Computed properties of TaSn2S6 (R-3)

TaSn2S6 was derived from NbSn2S6 (R-3; itself made from SnS2 by substitution) by replacing Nb by Ta.

How was it computed?
We optimised the atoms and lattice with plane-wave r2SCAN+rVV10 in our DFT code, keeping the symmetry. For comparison we relaxed it with rVV10 (our DFT code).

Computing times, on virtual CPUs of a shared AMD EPYC server
Method | k-points | One run
r2SCAN+rVV10 (our DFT code) | 6×6×6 | 56 s on 1 CPU
r2SCAN+rVV10 (VASP) | 6×6×6 | not given
rVV10 (our DFT code) | 6×6×6 | 30 s on 1 CPU
HSE06 (our DFT code) | 6×6×6 | 1.9 min on 6 CPUs
One run is the wall time to compute the 9-atom cell from scratch, at fixed geometry with those k-points, plus any analysis of its bands, orbitals and charges, which differs between methods.

The formation energy's elemental references include the S8 molecule. The density of states is a broadened average over interpolated bands, and can be 20% or more from the value at the Fermi level itself.

Where are the atoms?
The crystal is trigonal (R-3). Its primitive cell in fractional coordinates:
a, b, c = 6.906, 6.906, 6.906 Å; α, β, γ = 54.69°, 54.69°, 54.69°
S 0.2366 0.9185 0.6012
S 0.7634 0.0815 0.3988
S 0.9185 0.6012 0.2366
S 0.3988 0.7634 0.0815
S 0.6012 0.2366 0.9185
S 0.0815 0.3988 0.7634
Ta 0 0 0
Sn 0.6668 0.6668 0.6668
Sn 0.3332 0.3332 0.3332

What is known of its stability?
At 0 K, rVV10 finds it unstable, with imaginary vibration at the zone centre (down to 62i cm⁻¹).

What does the calculation predict?
Property | Method and value
Formation energy (eV/atom) | r2SCAN+rVV10 gives −0.775, rVV10 gives −0.689
Volume per atom (Å³) | r2SCAN+rVV10 gives 22.68, rVV10 gives 23.29
Bulk modulus (GPa) | rVV10 gives 37
Density of states at E_F (states/eV per atom) | r2SCAN+rVV10 gives 0.22, rVV10 gives 0.26
Shear modulus (GPa) | rVV10 gives 20
Highest phonon at Γ (cm⁻¹) | rVV10 gives 338

It has no band gap in r2SCAN+rVV10, and the states at the Fermi level are mainly Ta d, S p and Sn s. It has none in HSE06 either.